Relaxed structures: K3NaCr2O8

A uniaxial stress strained K3NaCr2O8 along [0001]. Positive strain is tensile. The atoms and the rest of the lattice relaxed, so that the only stress is the imposed one.

K3NaCr2O8 (P-3m1), relaxed in PBE (VASP):
{"group": "P-3m1", "cell": {"a": 5.95, "c": 7.625}, "sites": [["Cr", "2d", "1/3", "2/3", 0.2731], ["K", "1b", 0, 0, 0.5], ["K", "2d", "1/3", "2/3", 0.8319], ["Na", "1a", 0, 0, 0], ["O", "2d", "1/3", "2/3", 0.4879], ["O", "6i", 0.1818, 0.3636, 0.1969]]}

K3NaCr2O8 (P-3m1), relaxed in LDA (CP2K):
{"group": "P-3m1", "cell": {"a": 5.66, "c": 7.313}, "sites": [["Cr", "2d", "1/3", "2/3", 0.28], ["K", "1b", 0, 0, 0.5], ["K", "2d", "1/3", "2/3", 0.8429], ["Na", "1a", 0, 0, 0], ["O", "2d", "1/3", "2/3", 0.5012], ["O", "6i", 0.1768, 0.3535, 0.1999]]}

K3NaCr2O8 (P-3m1), -1% uniaxial strain along [0001], relaxed in PBE (VASP):
{"group": "P-3m1", "cell": {"a": 5.962, "c": 7.548}, "sites": [["Cr", "2d", "1/3", "2/3", 0.2736], ["K", "1b", 0, 0, 0.5], ["K", "2d", "1/3", "2/3", 0.8344], ["Na", "1a", 0, 0, 0], ["O", "2d", "1/3", "2/3", 0.4904], ["O", "6i", 0.1821, 0.3641, 0.1967]]}

K3NaCr2O8 (P-3m1), -1% uniaxial strain along [0001], relaxed in LDA (CP2K):
{"group": "P-3m1", "cell": {"a": 5.672, "c": 7.239}, "sites": [["Cr", "2d", "1/3", "2/3", 0.2807], ["K", "1b", 0, 0, 0.5], ["K", "2d", "1/3", "2/3", 0.8456], ["Na", "1a", 0, 0, 0], ["O", "2d", "1/3", "2/3", 0.5038], ["O", "6i", 0.1771, 0.3541, 0.1997]]}

K3NaCr2O8 (P-3m1), -2% uniaxial strain along [0001], relaxed in PBE (VASP):
{"group": "P-3m1", "cell": {"a": 5.974, "c": 7.472}, "sites": [["Cr", "2d", "1/3", "2/3", 0.2744], ["K", "1b", 0, 0, 0.5], ["K", "2d", "1/3", "2/3", 0.8371], ["Na", "1a", 0, 0, 0], ["O", "2d", "1/3", "2/3", 0.4931], ["O", "6i", 0.1824, 0.3647, 0.1967]]}

K3NaCr2O8 (P-3m1), -2% uniaxial strain along [0001], relaxed in LDA (CP2K):
{"group": "P-3m1", "cell": {"a": 5.684, "c": 7.166}, "sites": [["Cr", "2d", "1/3", "2/3", 0.2812], ["K", "1b", 0, 0, 0.5], ["K", "2d", "1/3", "2/3", 0.848], ["Na", "1a", 0, 0, 0], ["O", "2d", "1/3", "2/3", 0.5063], ["O", "6i", 0.1774, 0.3548, 0.1995]]}

K3NaCr2O8 (P-3m1), -3% uniaxial strain along [0001], relaxed in PBE (VASP):
{"group": "P-3m1", "cell": {"a": 5.986, "c": 7.396}, "sites": [["Cr", "2d", "1/3", "2/3", 0.2752], ["K", "1b", 0, 0, 0.5], ["K", "2d", "1/3", "2/3", 0.8398], ["Na", "1a", 0, 0, 0], ["O", "2d", "1/3", "2/3", 0.496], ["O", "6i", 0.1827, 0.3653, 0.1968]]}

K3NaCr2O8 (P-3m1), -3% uniaxial strain along [0001], relaxed in LDA (CP2K):
{"group": "P-3m1", "cell": {"a": 5.697, "c": 7.093}, "sites": [["Cr", "2d", "1/3", "2/3", 0.2817], ["K", "1b", 0, 0, 0.5], ["K", "2d", "1/3", "2/3", 0.8504], ["Na", "1a", 0, 0, 0], ["O", "2d", "1/3", "2/3", 0.5089], ["O", "6i", 0.1777, 0.3554, 0.1994]]}

K3NaCr2O8 (P-3m1), -3% uniaxial strain along [0001], other dimensions held, relaxed in PBE (VASP):
{"group": "P-3m1", "cell": {"a": 5.95, "c": 7.396}, "sites": [["Cr", "2d", "1/3", "2/3", 0.276], ["K", "1b", 0, 0, 0.5], ["K", "2d", "1/3", "2/3", 0.8404], ["Na", "1a", 0, 0, 0], ["O", "2d", "1/3", "2/3", 0.4968], ["O", "6i", 0.1819, 0.3638, 0.1973]]}

K3NaCr2O8 (P-3m1), -3% uniaxial strain along [0001], other dimensions held, relaxed in LDA (CP2K):
{"group": "P-3m1", "cell": {"a": 5.661, "c": 7.093}, "sites": [["Cr", "2d", "1/3", "2/3", 0.2826], ["K", "1b", 0, 0, 0.5], ["K", "2d", "1/3", "2/3", 0.8513], ["Na", "1a", 0, 0, 0], ["O", "2d", "1/3", "2/3", 0.5098], ["O", "6i", 0.1769, 0.3539, 0.2]]}
